Crystal record: Mo3WO8 (P-6m2)

Mo3WO8 was modelled from WS2 (P63/mmc) by replacing S by O, then replacing 75% of the W by Mo in an ordered pattern. Its cell repeats the parent's along one axis only, so it is a superlattice, whose gap and energy can be far from those of a well-mixed alloy.

We optimised the atoms and lattice with plane-wave PBE+D3(BJ) in VASP, keeping the symmetry. For comparison we relaxed it with the machine-learned potential PET-OMAD-S+D3(BJ).

Computing times, on virtual CPUs of a shared server
Method | k-points | One run
PBE+D3(BJ) (VASP) | 10×10×1 | 2.6 min on 1 CPU
PET-OMAD-S+D3(BJ) | n/a | under 1 s on 1 CPU
One run is the wall time to compute the 12-atom cell from scratch, at fixed geometry with those k-points, plus any analysis of its bands, orbitals and charges, which differs between methods.

Spin-orbit coupling is left out of the properties listed below, though the crystal holds W.

data_Mo3WO8
_symmetry_space_group_name_H-M 'P-6m2'
_symmetry_Int_Tables_number 187
_cell_length_a 2.819
_cell_length_b 2.819
_cell_length_c 19.968
_cell_angle_alpha 90
_cell_angle_beta 90
_cell_angle_gamma 120
loop_
_atom_site_label
_atom_site_fract_x
_atom_site_fract_y
_atom_site_fract_z
O1 0.3333 0.6667 0.0613
O2 0.3333 0.6667 0.4377
O3 0.6667 0.3333 0.3108
O4 0.6667 0.3333 0.1881
Mo1 0.3333 0.6667 0.2494
Mo2 0.6667 0.3333 0
W1 0.6667 0.3333 0.5

At 0 K, PET-OMAD-S+D3(BJ) finds no imaginary vibration in a supercell of 48 atoms.

Property | PBE+D3(BJ) | PET-OMAD-S+D3(BJ)
Band gap (eV) | 0.51 | n/a
Formation energy (eV/atom) | −1.901 | n/a
Volume per atom (Å³) | 11.45 | 11.19
Bulk modulus (GPa) | n/a | 100
Harmonic-mean electron mass (m_e) | 0.651 | n/a

In PBE+D3(BJ) the gap is indirect; the valence edge is mainly O p, W d and Mo d; the conduction edge is mainly Mo d.